Relaxed structures: In3GaSe2S2

Biaxial strain was applied to In3GaSe2S2 in the (0001) plane. Positive strain is tensile. The atoms and the rest of the lattice relaxed, so that the only stress is the imposed one.

In3GaSe2S2 (P3m1), -1.2% biaxial strain in the (0001) plane, relaxed in PBE+D3(BJ) (GPAW):
{"group": "P3m1", "cell": {"a": 3.832, "c": 16.381}, "sites": [["Ga", "1b", "1/3", "2/3", 0.668], ["In", "1b", "1/3", "2/3", 0.8278], ["In", "1c", "2/3", "1/3", 0.1691], ["In", "1c", "2/3", "1/3", 0.3387], ["S", "1b", "1/3", "2/3", 0.4129], ["S", "1c", "2/3", "1/3", 0.9019], ["Se", "1b", "1/3", "2/3", 0.0845], ["Se", "1c", "2/3", "1/3", 0.5972]]}

In3GaSe2S2 (P3m1), -2.4% biaxial strain in the (0001) plane, relaxed in PBE+D3(BJ) (GPAW):
{"group": "P3m1", "cell": {"a": 3.786, "c": 16.493}, "sites": [["Ga", "1b", "1/3", "2/3", 0.6685], ["In", "1b", "1/3", "2/3", 0.8272], ["In", "1c", "2/3", "1/3", 0.1697], ["In", "1c", "2/3", "1/3", 0.3379], ["S", "1b", "1/3", "2/3", 0.4133], ["S", "1c", "2/3", "1/3", 0.9024], ["Se", "1b", "1/3", "2/3", 0.0841], ["Se", "1c", "2/3", "1/3", 0.5969]]}

In3GaSe2S2 (P3m1), -3.6% biaxial strain in the (0001) plane, relaxed in PBE+D3(BJ) (GPAW):
{"group": "P3m1", "cell": {"a": 3.739, "c": 16.598}, "sites": [["Ga", "1b", "1/3", "2/3", 0.6691], ["In", "1b", "1/3", "2/3", 0.8265], ["In", "1c", "2/3", "1/3", 0.1702], ["In", "1c", "2/3", "1/3", 0.3372], ["S", "1b", "1/3", "2/3", 0.4138], ["S", "1c", "2/3", "1/3", 0.903], ["Se", "1b", "1/3", "2/3", 0.0836], ["Se", "1c", "2/3", "1/3", 0.5966]]}

In3GaSe2S2 (P3m1), -3.6% biaxial strain in the (0001) plane, other dimensions held, relaxed in PBE+D3(BJ) (GPAW):
{"group": "P3m1", "cell": {"a": 3.739, "c": 16.262}, "sites": [["Ga", "1b", "1/3", "2/3", 0.6677], ["In", "1b", "1/3", "2/3", 0.8276], ["In", "1c", "2/3", "1/3", 0.1691], ["In", "1c", "2/3", "1/3", 0.3386], ["S", "1b", "1/3", "2/3", 0.4163], ["S", "1c", "2/3", "1/3", 0.9052], ["Se", "1b", "1/3", "2/3", 0.0811], ["Se", "1c", "2/3", "1/3", 0.5943]]}
